Relaxed structures: In2TeS4

Biaxial strain was applied to In2TeS4 in the (001) plane. Positive strain is tensile. Indices refer to the conventional cell of the ordered crystal (C2/m). The atoms and the rest of the lattice relaxed, so that the only stress is the imposed one.

In2TeS4 (C2/m), relaxed in rVV10 (our DFT code):
{"group": "C2/m", "cell": {"a": 12.146, "b": 3.966, "c": 9.321, "beta": 123.51}, "sites": [["In", "4i", 0.107, 0.5, 0.3937], ["S", "4i", 0.0985, 0.5, 0.8926], ["S", "4i", 0.1743, 0, 0.5987], ["Te", "2a", 0, 0, 0]]}

In2TeS4 (C2/m), relaxed in PBEsol+D3(BJ) (VASP) (doubtful: it relaxed to a cell whose proportions differ from the given one's by over 8%):
{"group": "C2/m", "cell": {"a": 11.627, "b": 3.849, "c": 8.669, "beta": 123.0}, "sites": [["In", "4i", 0.1063, 0.5, 0.3934], ["S", "4i", 0.1087, 0.5, 0.8992], ["S", "4i", 0.1759, 0, 0.6109], ["Te", "2a", 0, 0, 0]]}

In2TeS4 (C2/m), relaxed in LDA (CP2K):
{"group": "C2/m", "cell": {"a": 11.803, "b": 3.874, "c": 8.907, "beta": 123.57}, "sites": [["In", "4i", 0.1071, 0.5, 0.393], ["S", "4i", 0.1047, 0.5, 0.8967], ["S", "4i", 0.1753, 0, 0.6036], ["Te", "2a", 0, 0, 0]]}

In2TeS4 (C2/m), -0.75% biaxial strain in the (001) plane, relaxed in HSE06+D3 (VASP):
{"group": "C2/m", "cell": {"a": 12.481, "b": 3.857, "c": 9.565, "beta": 124.4}, "sites": [["In", "4i", 0.1125, 0.5, 0.3885], ["S", "4i", 0.0856, 0.5, 0.8887], ["S", "4i", 0.1717, 0, 0.5853], ["Te", "2a", 0, 0, 0]]}

In2TeS4 (C2/m), -0.75% biaxial strain in the (001) plane, relaxed in rVV10 (our DFT code):
{"group": "C2/m", "cell": {"a": 12.057, "b": 3.936, "c": 9.364, "beta": 123.2}, "sites": [["In", "4i", 0.1061, 0.5, 0.3931], ["S", "4i", 0.0989, 0.5, 0.8912], ["S", "4i", 0.1734, 0, 0.5984], ["Te", "2a", 0, 0, 0]]}

In2TeS4 (C2/m), -0.75% biaxial strain in the (001) plane, relaxed in r2SCAN+D3(BJ) (our DFT code):
{"group": "C2/m", "cell": {"a": 12.084, "b": 3.872, "c": 9.247, "beta": 123.39}, "sites": [["In", "4i", 0.109, 0.5, 0.3908], ["S", "4i", 0.0954, 0.5, 0.8901], ["S", "4i", 0.1727, 0, 0.5945], ["Te", "2a", 0, 0, 0]]}

In2TeS4 (C2/m), -0.75% biaxial strain in the (001) plane, relaxed in PBEsol+D3(BJ) (VASP) (doubtful: it relaxed to a cell whose proportions differ from the given one's by over 8%):
{"group": "C2/m", "cell": {"a": 11.538, "b": 3.821, "c": 8.713, "beta": 122.73}, "sites": [["In", "4i", 0.1052, 0.5, 0.3927], ["S", "4i", 0.1094, 0.5, 0.8981], ["S", "4i", 0.175, 0, 0.6105], ["Te", "2a", 0, 0, 0]]}

In2TeS4 (C2/m), -0.75% biaxial strain in the (001) plane, relaxed in LDA (CP2K):
{"group": "C2/m", "cell": {"a": 11.71, "b": 3.844, "c": 8.944, "beta": 123.18}, "sites": [["In", "4i", 0.1062, 0.5, 0.3924], ["S", "4i", 0.1051, 0.5, 0.8949], ["S", "4i", 0.1743, 0, 0.6032], ["Te", "2a", 0, 0, 0]]}

In2TeS4 (C2/m), -1.5% biaxial strain in the (001) plane, relaxed in HSE06+D3 (VASP):
{"group": "C2/m", "cell": {"a": 12.387, "b": 3.827, "c": 9.598, "beta": 124.13}, "sites": [["In", "4i", 0.1116, 0.5, 0.388], ["S", "4i", 0.0862, 0.5, 0.8876], ["S", "4i", 0.1709, 0, 0.5852], ["Te", "2a", 0, 0, 0]]}

In2TeS4 (C2/m), -1.5% biaxial strain in the (001) plane, relaxed in rVV10 (our DFT code):
{"group": "C2/m", "cell": {"a": 11.966, "b": 3.906, "c": 9.41, "beta": 122.87}, "sites": [["In", "4i", 0.1052, 0.5, 0.3926], ["S", "4i", 0.0991, 0.5, 0.8897], ["S", "4i", 0.1726, 0, 0.598], ["Te", "2a", 0, 0, 0]]}

In2TeS4 (C2/m), -1.5% biaxial strain in the (001) plane, relaxed in r2SCAN+D3(BJ) (our DFT code):
{"group": "C2/m", "cell": {"a": 11.993, "b": 3.843, "c": 9.287, "beta": 123.08}, "sites": [["In", "4i", 0.1081, 0.5, 0.3904], ["S", "4i", 0.0958, 0.5, 0.8888], ["S", "4i", 0.1719, 0, 0.5944], ["Te", "2a", 0, 0, 0]]}

In2TeS4 (C2/m), -1.5% biaxial strain in the (001) plane, relaxed in PBEsol+D3(BJ) (VASP) (doubtful: it relaxed to a cell whose proportions differ from the given one's by over 8%):
{"group": "C2/m", "cell": {"a": 11.451, "b": 3.792, "c": 8.76, "beta": 122.41}, "sites": [["In", "4i", 0.1042, 0.5, 0.3921], ["S", "4i", 0.1098, 0.5, 0.8965], ["S", "4i", 0.1742, 0, 0.6101], ["Te", "2a", 0, 0, 0]]}

In2TeS4 (C2/m), -1.5% biaxial strain in the (001) plane, relaxed in LDA (CP2K):
{"group": "C2/m", "cell": {"a": 11.622, "b": 3.815, "c": 8.991, "beta": 122.81}, "sites": [["In", "4i", 0.1053, 0.5, 0.3918], ["S", "4i", 0.1054, 0.5, 0.8931], ["S", "4i", 0.1734, 0, 0.6027], ["Te", "2a", 0, 0, 0]]}

In2TeS4 (C2/m), -2.25% biaxial strain in the (001) plane, relaxed in HSE06+D3 (VASP):
{"group": "C2/m", "cell": {"a": 12.293, "b": 3.798, "c": 9.621, "beta": 123.8}, "sites": [["In", "4i", 0.1108, 0.5, 0.3878], ["S", "4i", 0.0867, 0.5, 0.8863], ["S", "4i", 0.1703, 0, 0.5856], ["Te", "2a", 0, 0, 0]]}

In2TeS4 (C2/m), -2.25% biaxial strain in the (001) plane, relaxed in rVV10 (our DFT code):
{"group": "C2/m", "cell": {"a": 11.875, "b": 3.876, "c": 9.459, "beta": 122.52}, "sites": [["In", "4i", 0.1043, 0.5, 0.3921], ["S", "4i", 0.0993, 0.5, 0.8881], ["S", "4i", 0.1718, 0, 0.5977], ["Te", "2a", 0, 0, 0]]}

In2TeS4 (C2/m), -2.25% biaxial strain in the (001) plane, relaxed in r2SCAN+D3(BJ) (our DFT code):
{"group": "C2/m", "cell": {"a": 11.902, "b": 3.814, "c": 9.331, "beta": 122.76}, "sites": [["In", "4i", 0.1071, 0.5, 0.3901], ["S", "4i", 0.0961, 0.5, 0.8873], ["S", "4i", 0.1712, 0, 0.5943], ["Te", "2a", 0, 0, 0]]}

In2TeS4 (C2/m), -2.25% biaxial strain in the (001) plane, relaxed in PBEsol+D3(BJ) (VASP) (doubtful: it relaxed to a cell whose proportions differ from the given one's by over 8%):
{"group": "C2/m", "cell": {"a": 11.363, "b": 3.763, "c": 8.818, "beta": 122.07}, "sites": [["In", "4i", 0.1032, 0.5, 0.3916], ["S", "4i", 0.11, 0.5, 0.8947], ["S", "4i", 0.1733, 0, 0.6094], ["Te", "2a", 0, 0, 0]]}

In2TeS4 (C2/m), -2.25% biaxial strain in the (001) plane, relaxed in LDA (CP2K):
{"group": "C2/m", "cell": {"a": 11.533, "b": 3.786, "c": 9.042, "beta": 122.43}, "sites": [["In", "4i", 0.1045, 0.5, 0.3914], ["S", "4i", 0.1054, 0.5, 0.8911], ["S", "4i", 0.1724, 0, 0.6022], ["Te", "2a", 0, 0, 0]]}

In2TeS4 (C2/m), -2.25% biaxial strain in the (001) plane, other dimensions held, relaxed in HSE06+D3 (VASP):
{"group": "C2/m", "cell": {"a": 12.293, "b": 3.798, "c": 9.48, "beta": 124.13}, "sites": [["In", "4i", 0.1104, 0.5, 0.3886], ["S", "4i", 0.0898, 0.5, 0.8893], ["S", "4i", 0.1725, 0, 0.59], ["Te", "2a", 0, 0, 0]]}

In2TeS4 (C2/m), -2.25% biaxial strain in the (001) plane, other dimensions held, relaxed in rVV10 (our DFT code):
{"group": "C2/m", "cell": {"a": 11.875, "b": 3.876, "c": 9.258, "beta": 122.93}, "sites": [["In", "4i", 0.1042, 0.5, 0.3936], ["S", "4i", 0.1028, 0.5, 0.8917], ["S", "4i", 0.1748, 0, 0.6038], ["Te", "2a", 0, 0, 0]]}

In2TeS4 (C2/m), -2.25% biaxial strain in the (001) plane, other dimensions held, relaxed in r2SCAN+D3(BJ) (our DFT code):
{"group": "C2/m", "cell": {"a": 11.902, "b": 3.814, "c": 9.147, "beta": 123.09}, "sites": [["In", "4i", 0.1071, 0.5, 0.3911], ["S", "4i", 0.0994, 0.5, 0.8907], ["S", "4i", 0.1737, 0, 0.5996], ["Te", "2a", 0, 0, 0]]}

In2TeS4 (C2/m), -2.25% biaxial strain in the (001) plane, other dimensions held, relaxed in PBEsol+D3(BJ) (VASP) (doubtful: it relaxed to a cell whose proportions differ from the given one's by over 8%):
{"group": "C2/m", "cell": {"a": 11.364, "b": 3.763, "c": 8.608, "beta": 122.38}, "sites": [["In", "4i", 0.1037, 0.5, 0.3928], ["S", "4i", 0.1132, 0.5, 0.8984], ["S", "4i", 0.1757, 0, 0.6154], ["Te", "2a", 0, 0, 0]]}

In2TeS4 (C2/m), -2.25% biaxial strain in the (001) plane, other dimensions held, relaxed in LDA (CP2K):
{"group": "C2/m", "cell": {"a": 11.533, "b": 3.786, "c": 8.843, "beta": 122.92}, "sites": [["In", "4i", 0.1044, 0.5, 0.3929], ["S", "4i", 0.1092, 0.5, 0.8955], ["S", "4i", 0.1756, 0, 0.6087], ["Te", "2a", 0, 0, 0]]}
